Relaxed structures: Hf3GeN2

The amount of Sb in Hf3GeN2 was varied, by putting it in place of one Ge atom in cells of 36 and 24 atoms. In each cell the atoms and the lattice relaxed.

Hf3GeN2 (P63/mmc), relaxed in HSE06:
{"group": "P6_3/mmc", "cell": {"a": 3.173, "c": 19.13}, "sites": [["Ge", "2b", 0, 0, 0.25], ["Hf", "2a", 0, 0, 0], ["Hf", "4f", "1/3", "2/3", 0.1373], ["N", "4f", "1/3", "2/3", 0.5671]]}

Sb substituting for Ge in Hf3GeN2 (P63/mmc), 16.7% Sb, relaxed in r2SCAN:
{"group": "P-62m", "cell": {"a": 5.522, "c": 19.181}, "sites": [["Ge", "1a", 0, 0, 0], ["Ge", "2c", "1/3", "2/3", 0], ["Ge", "2d", "1/3", "2/3", 0.5], ["Hf", "2e", 0, 0, 0.2482], ["Hf", "4h", "1/3", "2/3", 0.2473], ["Hf", "6i", 0, 0.3388, 0.3845], ["Hf", "6i", 0, 0.667, 0.111], ["N", "6i", 0, 0.333, 0.1809], ["N", "6i", 0, 0.6676, 0.3142], ["Sb", "1b", 0, 0, 0.5]]}

Sb substituting for Ge in Hf3GeN2 (P63/mmc), 16.7% Sb, relaxed in PBEsol:
{"group": "P-62m", "cell": {"a": 5.491, "c": 19.06}, "sites": [["Ge", "1a", 0, 0, 0], ["Ge", "2c", "1/3", "2/3", 0], ["Ge", "2d", "1/3", "2/3", 0.5], ["Hf", "2e", 0, 0, 0.2481], ["Hf", "4h", "1/3", "2/3", 0.2475], ["Hf", "6i", 0, 0.3382, 0.3842], ["Hf", "6i", 0, 0.6668, 0.1116], ["N", "6i", 0, 0.3331, 0.1801], ["N", "6i", 0, 0.6678, 0.3153], ["Sb", "1b", 0, 0, 0.5]]}

Sb substituting for Ge in Hf3GeN2 (P63/mmc), 16.7% Sb, relaxed in HSE06:
{"group": "P-62m", "cell": {"a": 5.514, "c": 19.206}, "sites": [["Ge", "1a", 0, 0, 0], ["Ge", "2c", "1/3", "2/3", 0], ["Ge", "2d", "1/3", "2/3", 0.5], ["Hf", "2e", 0, 0, 0.2484], ["Hf", "4h", "1/3", "2/3", 0.2475], ["Hf", "6i", 0, 0.3381, 0.3842], ["Hf", "6i", 0, 0.6671, 0.1115], ["N", "6i", 0, 0.333, 0.1812], ["N", "6i", 0, 0.6674, 0.3142], ["Sb", "1b", 0, 0, 0.5]]}

Sb substituting for Ge in Hf3GeN2 (P63/mmc), 25% Sb, relaxed in r2SCAN:
{"group": "P-6m2", "cell": {"a": 3.198, "c": 38.346}, "sites": [["Ge", "1b", 0, 0, 0.5], ["Ge", "2g", 0, 0, 0.2529], ["Hf", "2g", 0, 0, 0.1293], ["Hf", "2g", 0, 0, 0.3765], ["Hf", "2h", "1/3", "2/3", 0.061], ["Hf", "2h", "1/3", "2/3", 0.4446], ["Hf", "2i", "2/3", "1/3", 0.1975], ["Hf", "2i", "2/3", "1/3", 0.3083], ["N", "2h", "1/3", "2/3", 0.1627], ["N", "2h", "1/3", "2/3", 0.3431], ["N", "2i", "2/3", "1/3", 0.0963], ["N", "2i", "2/3", "1/3", 0.4098], ["Sb", "1a", 0, 0, 0]]}

Sb substituting for Ge in Hf3GeN2 (P63/mmc), 25% Sb, relaxed in PBEsol:
{"group": "P-6m2", "cell": {"a": 3.179, "c": 38.113}, "sites": [["Ge", "1b", 0, 0, 0.5], ["Ge", "2g", 0, 0, 0.2527], ["Hf", "2g", 0, 0, 0.1291], ["Hf", "2g", 0, 0, 0.3763], ["Hf", "2h", "1/3", "2/3", 0.0611], ["Hf", "2h", "1/3", "2/3", 0.4443], ["Hf", "2i", "2/3", "1/3", 0.197], ["Hf", "2i", "2/3", "1/3", 0.3083], ["N", "2h", "1/3", "2/3", 0.1629], ["N", "2h", "1/3", "2/3", 0.3426], ["N", "2i", "2/3", "1/3", 0.0955], ["N", "2i", "2/3", "1/3", 0.4101], ["Sb", "1a", 0, 0, 0]]}

Sb substituting for Ge in Hf3GeN2 (P63/mmc), 25% Sb, relaxed in HSE06:
{"group": "P-6m2", "cell": {"a": 3.193, "c": 38.4}, "sites": [["Ge", "1b", 0, 0, 0.5], ["Ge", "2g", 0, 0, 0.2527], ["Hf", "2g", 0, 0, 0.1289], ["Hf", "2g", 0, 0, 0.3764], ["Hf", "2h", "1/3", "2/3", 0.0608], ["Hf", "2h", "1/3", "2/3", 0.4443], ["Hf", "2i", "2/3", "1/3", 0.1972], ["Hf", "2i", "2/3", "1/3", 0.3084], ["N", "2h", "1/3", "2/3", 0.1623], ["N", "2h", "1/3", "2/3", 0.343], ["N", "2i", "2/3", "1/3", 0.0961], ["N", "2i", "2/3", "1/3", 0.4097], ["Sb", "1a", 0, 0, 0]]}
